Relaxed structures: CuBC4N4

In CuBC4N4, one Cu atom in 4 was replaced by V, Cr or Mo. All runs used one cell of 40 atoms, in which the atoms and the lattice relaxed.

V substituting for Cu in CuBC4N4 (P-43m), 1 in 4, spin-polarized, relaxed in r2SCAN:
{"group": "I-43m", "cell": {"a": 10.819}, "sites": [["B", "8c", 0.2472, 0.2472, 0.2472], ["C", "8c", 0.1686, 0.1686, 0.8314], ["C", "24g", 0.1628, 0.1628, 0.3323], ["Cu", "6b", 0, 0, 0.5], ["N", "8c", 0.1065, 0.1065, 0.8935], ["N", "24g", 0.1024, 0.1024, 0.3959], ["V", "2a", 0, 0, 0]]}

V substituting for Cu in CuBC4N4 (P-43m), 1 in 4, spin-polarized, relaxed in PBEsol:
{"group": "I-43m", "cell": {"a": 10.78}, "sites": [["B", "8c", 0.2474, 0.2474, 0.2474], ["C", "8c", 0.1682, 0.1682, 0.8318], ["C", "24g", 0.1629, 0.1629, 0.3326], ["Cu", "6b", 0, 0, 0.5], ["N", "8c", 0.1054, 0.1054, 0.8946], ["N", "24g", 0.1017, 0.1017, 0.3966], ["V", "2a", 0, 0, 0]]}

Cr substituting for Cu in CuBC4N4 (P-43m), 1 in 4, spin-polarized, relaxed in r2SCAN:
{"group": "I-43m", "cell": {"a": 10.831}, "sites": [["B", "8c", 0.2461, 0.2461, 0.2461], ["C", "8c", 0.1697, 0.1697, 0.8303], ["C", "24g", 0.1621, 0.1621, 0.3315], ["Cr", "2a", 0, 0, 0], ["Cu", "6b", 0, 0, 0.5], ["N", "8c", 0.108, 0.108, 0.892], ["N", "24g", 0.102, 0.102, 0.3954]]}

Cr substituting for Cu in CuBC4N4 (P-43m), 1 in 4, spin-polarized, relaxed in PBEsol:
{"group": "I-43m", "cell": {"a": 10.788}, "sites": [["B", "8c", 0.2469, 0.2469, 0.2469], ["C", "8c", 0.1687, 0.1687, 0.8313], ["C", "24g", 0.1626, 0.1626, 0.3322], ["Cr", "2a", 0, 0, 0], ["Cu", "6b", 0, 0, 0.5], ["N", "8c", 0.1063, 0.1063, 0.8937], ["N", "24g", 0.1016, 0.1016, 0.3964]]}

Mo substituting for Cu in CuBC4N4 (P-43m), 1 in 4, spin-polarized, relaxed in r2SCAN:
{"group": "I-43m", "cell": {"a": 10.81}, "sites": [["B", "8c", 0.2481, 0.2481, 0.2481], ["C", "8c", 0.168, 0.168, 0.832], ["C", "24g", 0.1633, 0.1633, 0.3327], ["Cu", "6b", 0, 0, 0.5], ["Mo", "2a", 0, 0, 0], ["N", "8c", 0.1054, 0.1054, 0.8946], ["N", "24g", 0.1026, 0.1026, 0.396]]}

Mo substituting for Cu in CuBC4N4 (P-43m), 1 in 4, spin-polarized, relaxed in PBEsol:
{"group": "I-43m", "cell": {"a": 10.777}, "sites": [["B", "8c", 0.2481, 0.2481, 0.2481], ["C", "8c", 0.1678, 0.1678, 0.8322], ["C", "24g", 0.1632, 0.1632, 0.3329], ["Cu", "6b", 0, 0, 0.5], ["Mo", "2a", 0, 0, 0], ["N", "8c", 0.1046, 0.1046, 0.8954], ["N", "24g", 0.1018, 0.1018, 0.3966]]}
